Relaxed structures: In2PAs

In In2PAs, every In atom was replaced by Al or Ga. Each began in the structure of In2PAs, and the atoms and the lattice relaxed within its symmetry.

In2PAs (R3m), relaxed in LDA:
{"group": "R3m", "cell": {"a": 4.192, "c": 41.045}, "sites": [["As", "3a", 0, 0, 0.7509], ["As", "3a", 0, 0, 0.9987], ["In", "3a", 0, 0, 0.1875], ["In", "3a", 0, 0, 0.4398], ["In", "3a", 0, 0, 0.6875], ["In", "3a", 0, 0, 0.9352], ["P", "3a", 0, 0, 0.2491], ["P", "3a", 0, 0, 0.5013]]}

Al2PAs (R3m), relaxed in LDA:
{"group": "R3m", "cell": {"a": 3.911, "c": 38.314}, "sites": [["Al", "3a", 0, 0, 0.0648], ["Al", "3a", 0, 0, 0.3125], ["Al", "3a", 0, 0, 0.5602], ["Al", "3a", 0, 0, 0.8125], ["As", "3a", 0, 0, 0.0013], ["As", "3a", 0, 0, 0.249], ["P", "3a", 0, 0, 0.4987], ["P", "3a", 0, 0, 0.751]]}

Ga2PAs (R3m), relaxed in LDA:
{"group": "R3m", "cell": {"a": 3.888, "c": 38.058}, "sites": [["As", "3a", 0, 0, 0.0012], ["As", "3a", 0, 0, 0.2489], ["Ga", "3a", 0, 0, 0.0649], ["Ga", "3a", 0, 0, 0.3125], ["Ga", "3a", 0, 0, 0.5601], ["Ga", "3a", 0, 0, 0.8125], ["P", "3a", 0, 0, 0.4988], ["P", "3a", 0, 0, 0.7511]]}
